Relaxed structures: In4Ga3Sb7

One point defect at a time was put into In4Ga3Sb7: In vacancy (site 2 of 2); Ga interstitial. The perfect cell has 28 atoms. Its lattice was held, and the atoms relaxed.

In4Ga3Sb7 (I-4m2), relaxed in r2SCAN+D3(BJ)-ATM:
{"group": "I-4m2", "cell": {"a": 4.487, "c": 44.498}, "sites": [["Ga", "2b", 0, 0, 0.5], ["Ga", "4e", 0, 0, 0.0661], ["In", "4e", 0, 0, 0.2123], ["In", "4e", 0, 0, 0.3631], ["Sb", "2c", 0, 0.5, 0.25], ["Sb", "4f", 0, 0.5, 0.099], ["Sb", "4f", 0, 0.5, 0.533], ["Sb", "4f", 0, 0.5, 0.6746]]}

A neutral In vacancy (site 2 of 2) in In4Ga3Sb7 (I-4m2), 28-atom cell, relaxed in r2SCAN:
27
Lattice="4.5072 -4.5072 0 -4.5072 -4.5072 0 2.2536 2.2536 -22.3425" pbc="T T T"
Sb 2.251 -4.503 -20.869
Sb 2.256 -0.004 -20.869
Ga 0 -4.507 -19.342
Ga 0 0 -19.345
Sb -0.022 -2.253 -17.836
Sb 4.529 -2.254 -17.836
In 2.254 -2.254 -16.134
In -2.254 -2.254 -16.047
Sb 2.254 -4.465 -14.373
Sb 2.253 -0.042 -14.373
In 0 -4.507 -12.614
In 0 0 -12.611
Sb 0.277 -6.759 -10.878
Sb -0.277 -2.255 -10.878
In 2.254 -2.254 -9.52
Sb 2.254 -4.746 -8.082
Sb -2.254 -4.269 -8.082
In 0 -4.507 -6.359
In 0 0 -6.357
Sb -0.033 -6.76 -4.588
Sb 0.033 -2.254 -4.588
Ga -2.254 -2.254 -3.116
Ga 2.254 -2.254 -3.057
Sb -2.255 -4.495 -1.561
Sb 2.255 -4.519 -1.561
Ga 0 -4.507 -0.048
Ga 0 0 -0.041

A neutral In vacancy (site 2 of 2) in In4Ga3Sb7 (I-4m2), 28-atom cell, relaxed in PBEsol:
27
Lattice="4.49 -4.49 0 -4.49 -4.49 0 2.245 2.245 -22.1957" pbc="T T T"
Sb 2.24 -4.484 -20.731
Sb 2.25 -0.006 -20.731
Ga 0 -4.49 -19.185
Ga 0 0 -19.194
Sb -0.03 -2.243 -17.662
Sb 4.52 -2.247 -17.662
In 2.245 -2.245 -15.966
In -2.245 -2.245 -15.847
Sb 2.244 -4.434 -14.159
Sb 2.246 -0.056 -14.159
In 0 -4.49 -12.387
In 0 0 -12.388
Sb 0.446 -6.734 -10.567
Sb -0.446 -2.246 -10.567
In 2.245 -2.245 -9.442
Sb 2.244 -4.915 -8.264
Sb -2.244 -4.065 -8.264
In 0 -4.49 -6.46
In 0 0 -6.458
Sb -0.047 -6.734 -4.681
Sb 0.047 -2.246 -4.681
Ga -2.245 -2.245 -3.192
Ga 2.245 -2.245 -3.107
Sb -2.247 -4.474 -1.61
Sb 2.247 -4.506 -1.61
Ga 0 -4.49 -0.078
Ga 0 0 -0.067

A neutral In vacancy (site 2 of 2) in In4Ga3Sb7 (I-4m2), 28-atom cell, relaxed in r2SCAN+D3(BJ)-ATM:
27
Lattice="4.4869 -4.4869 0 -4.4869 -4.4869 0 2.2435 2.2435 -22.2492" pbc="T T T"
Sb 2.24 -4.481 -20.784
Sb 2.247 -0.005 -20.784
Ga 0 -4.487 -19.265
Ga 0 0 -19.272
Sb -0.028 -2.242 -17.77
Sb 4.515 -2.245 -17.77
In 2.243 -2.243 -16.087
In -2.243 -2.243 -15.976
Sb 2.243 -4.435 -14.321
Sb 2.244 -0.052 -14.321
In 0 -4.487 -12.568
In 0 0 -12.569
Sb 0.343 -6.731 -10.838
Sb -0.343 -2.243 -10.838
In 2.243 -2.243 -9.448
Sb 2.244 -4.818 -8.045
Sb -2.244 -4.156 -8.045
In 0 -4.487 -6.324
In 0 0 -6.321
Sb -0.039 -6.73 -4.56
Sb 0.039 -2.244 -4.56
Ga -2.243 -2.243 -3.103
Ga 2.243 -2.243 -3.032
Sb -2.245 -4.473 -1.551
Sb 2.245 -4.501 -1.551
Ga 0 -4.487 -0.048
Ga 0 0 -0.039

A neutral Ga interstitial in In4Ga3Sb7 (I-4m2), 28-atom cell, relaxed in r2SCAN:
29
Lattice="4.5072 -4.5072 0 -4.5072 -4.5072 0 2.2536 2.2536 -22.3425" pbc="T T T"
Sb 2.241 -4.506 -20.956
Sb 2.267 -0.001 -20.956
Ga 0 0 -19.562
Ga 0 -4.507 -19.501
Sb 4.507 -2.292 -18.026
Sb 0 -2.215 -18.026
In -2.254 -2.254 -16.26
In 2.254 -2.254 -16.261
Ga 0 -4.507 -16.247
Sb 2.299 -4.507 -14.489
Sb 2.208 -0.001 -14.489
In 0 -4.507 -12.775
In 0 0 -12.683
Sb 0 -6.737 -11.075
Sb 0 -2.278 -11.075
In -2.254 -2.254 -9.395
In 2.254 -2.254 -9.393
Sb -2.259 -4.506 -7.74
Sb 2.259 -4.508 -7.74
In 0 -4.507 -6.077
In 0 0 -6.064
Sb -0.002 -6.757 -4.406
Sb 0.002 -2.257 -4.406
Ga -2.254 -2.254 -2.964
Ga 2.254 -2.254 -2.952
Sb -2.254 -4.501 -1.508
Sb 2.254 -4.513 -1.508
Ga 0 -4.507 -0.071
Ga 0 0 -0.069

A neutral Ga interstitial in In4Ga3Sb7 (I-4m2), 28-atom cell, relaxed in PBEsol:
29
Lattice="4.49 -4.49 0 -4.49 -4.49 0 2.245 2.245 -22.1957" pbc="T T T"
Sb 2.222 -4.489 -20.817
Sb 2.268 -0.001 -20.817
Ga 0 0 -19.452
Ga 0 -4.49 -19.351
Sb 4.49 -2.296 -17.912
Sb 0 -2.194 -17.912
In -2.245 -2.245 -16.155
In 2.245 -2.245 -16.155
Ga 0 -4.49 -16.137
Sb 2.314 -4.49 -14.393
Sb 2.176 0 -14.393
In 0 -4.49 -12.729
In 0 0 -12.571
Sb -0.001 -6.69 -11.006
Sb 0.001 -2.29 -11.006
In -2.245 -2.245 -9.337
In 2.245 -2.245 -9.334
Sb -2.257 -4.489 -7.69
Sb 2.257 -4.491 -7.69
In 0 -4.49 -6.045
In 0 0 -6.016
Sb -0.004 -6.727 -4.376
Sb 0.004 -2.253 -4.376
Ga -2.245 -2.245 -2.945
Ga 2.245 -2.245 -2.927
Sb -2.247 -4.482 -1.494
Sb 2.247 -4.498 -1.494
Ga 0 -4.49 -0.068
Ga 0 0 -0.062

A neutral Ga interstitial in In4Ga3Sb7 (I-4m2), 28-atom cell, relaxed in r2SCAN+D3(BJ)-ATM:
29
Lattice="4.4869 -4.4869 0 -4.4869 -4.4869 0 2.2435 2.2435 -22.2492" pbc="T T T"
Sb 2.226 -4.486 -20.869
Sb 2.261 -0.001 -20.869
Ga 0 0 -19.492
Ga 0 -4.487 -19.415
Sb 4.487 -2.289 -17.958
Sb 0 -2.198 -17.958
Ga 0 -4.487 -16.184
In -2.243 -2.243 -16.198
In 2.243 -2.243 -16.199
Sb 2.3 -4.486 -14.432
Sb 2.187 -0.001 -14.432
In 0 -4.487 -12.738
In 0 0 -12.619
Sb -0.001 -6.698 -11.03
Sb 0.001 -2.276 -11.03
In -2.243 -2.243 -9.355
In 2.243 -2.243 -9.353
Sb -2.252 -4.486 -7.705
Sb 2.252 -4.488 -7.705
In 0 -4.487 -6.051
In 0 0 -6.03
Sb -0.003 -6.725 -4.382
Sb 0.003 -2.249 -4.382
Ga -2.243 -2.243 -2.947
Ga 2.243 -2.243 -2.933
Sb -2.245 -4.48 -1.497
Sb 2.245 -4.494 -1.497
Ga 0 -4.487 -0.069
Ga 0 0 -0.065
